Computed properties of HfTiB2 (P21/m)

The starting structure is that of TiB (Pnma), with 1/2 of the Ti replaced by Hf in one ordered arrangement.

PBE: plane-wave DFT (GPAW), gave the structure
PET-OMat-S: machine-learned potential, relaxed for itself

Computing times, on virtual CPUs of a shared server
Method | k-points | One run
PBE (GPAW) | 8×12×6 | 3.5 min on 6 CPUs
SCAN (VASP) | 8×12×6 | not given
PET-OMat-S | n/a | under 1 s on 1 CPU
One run is the wall time to compute the 8-atom cell from scratch, at fixed geometry with those k-points, plus any analysis of its bands, orbitals and charges, which differs between methods.

The density of states is a broadened average over interpolated bands, and can be 20% or more from the value at the Fermi level itself. The k-mesh alone can make changes of about 3% in the density of states, so its trend here is hardly resolved.

The crystal is monoclinic (P21/m). Its primitive cell in fractional coordinates:
a, b, c = 4.764, 3.148, 6.371 Å; α, β, γ = 90°, 91.44°, 90°
B 0.0956 0.25 0.5307
B 0.9044 0.75 0.4693
B 0.5952 0.75 0.9736
B 0.4048 0.25 0.0264
Ti 0.1249 0.75 0.8242
Ti 0.8751 0.25 0.1758
Hf 0.6258 0.25 0.6809
Hf 0.3742 0.75 0.3191

Property | PBE | PET-OMat-S
Formation energy (eV/atom) | −0.742 | −0.748
Volume per atom (Å³) | 11.94 | 11.88
Bulk modulus (GPa) | n/a | 185
Density of states at E_F (states/eV per atom) | 0.51 | n/a
Shear modulus (GPa) | n/a | 155
Debye temperature from elasticity (K) | n/a | 607
Highest phonon at Γ (cm⁻¹) | n/a | 709

It has no band gap in PBE, and the states at the Fermi level are mainly Ti d and Hf d.

At 0 K, local-orbital LDA in the program SIESTA finds no imaginary vibration at the zone centre.